Relaxed structures: YNi

In YNi, every Ni atom was replaced by Cu or Pt. Each began in the structure of YNi, and the atoms and the lattice relaxed within its symmetry.

YNi (Pnma), relaxed in PBE (SIESTA):
{"group": "Pnma", "cell": {"a": 7.126, "b": 4.071, "c": 5.5}, "sites": [["Ni", "4c", 0.0361, 0.75, 0.3786], ["Y", "4c", 0.1797, 0.75, 0.8674]]}

YCu (Pnma), relaxed in PBEsol (VASP):
{"group": "Pnma", "cell": {"a": 7.06, "b": 4.418, "c": 5.315}, "sites": [["Cu", "4c", 0.0321, 0.75, 0.3759], ["Y", "4c", 0.1811, 0.75, 0.8665]]}

YCu (Pnma), relaxed in PBE (SIESTA):
{"group": "Pnma", "cell": {"a": 7.143, "b": 4.417, "c": 5.431}, "sites": [["Cu", "4c", 0.0331, 0.75, 0.3746], ["Y", "4c", 0.1818, 0.75, 0.8631]]}

YPt (Pnma), relaxed in PBE (SIESTA):
{"group": "Pnma", "cell": {"a": 6.985, "b": 4.544, "c": 5.591}, "sites": [["Pt", "4c", 0.0425, 0.75, 0.3444], ["Y", "4c", 0.1826, 0.75, 0.8579]]}

YPt (Pnma), held on the lattice of YNi, relaxed in PBEsol (VASP):
{"group": "Pnma", "cell": {"a": 7.042, "b": 4.067, "c": 5.4}, "sites": [["Pt", "4c", 0.047, 0.75, 0.3424], ["Y", "4c", 0.1792, 0.75, 0.86]]}

YPt (Pnma), held on the lattice of YNi, relaxed in r2SCAN (VASP):
{"group": "Pnma", "cell": {"a": 7.209, "b": 4.066, "c": 5.483}, "sites": [["Pt", "4c", 0.0487, 0.75, 0.3425], ["Y", "4c", 0.1783, 0.75, 0.8606]]}

YPt (Pnma), held on the lattice of YNi, relaxed in PBE (SIESTA):
{"group": "Pnma", "cell": {"a": 7.129, "b": 4.068, "c": 5.503}, "sites": [["Pt", "4c", 0.0476, 0.75, 0.3413], ["Y", "4c", 0.1786, 0.75, 0.8609]]}
